Relaxed structures: Mo2SeTe3

In Mo2SeTe3, every Mo atom was replaced by Ti, Zr, Nb or W. Each began in the structure of Mo2SeTe3, and the atoms and the lattice relaxed within its symmetry.

Zr2SeTe3 (P3m1), relaxed in PBE+D3(BJ):
{"group": "P3m1", "cell": {"a": 3.813, "c": 13.397}, "sites": [["Se", "1a", 0, 0, 0.1194], ["Te", "1a", 0, 0, 0.3802], ["Te", "1c", "2/3", "1/3", 0.6149], ["Te", "1c", "2/3", "1/3", 0.8953], ["Zr", "1a", 0, 0, 0.755], ["Zr", "1c", "2/3", "1/3", 0.2351]]}

Zr2SeTe3 (P3m1), held on the lattice of Mo2SeTe3, relaxed in PBE+D3(BJ):
{"group": "P3m1", "cell": {"a": 3.441, "c": 13.452}, "sites": [["Se", "1a", 0, 0, 0.1097], ["Te", "1a", 0, 0, 0.3918], ["Te", "1c", "2/3", "1/3", 0.6015], ["Te", "1c", "2/3", "1/3", 0.9072], ["Zr", "1a", 0, 0, 0.7541], ["Zr", "1c", "2/3", "1/3", 0.2357]]}
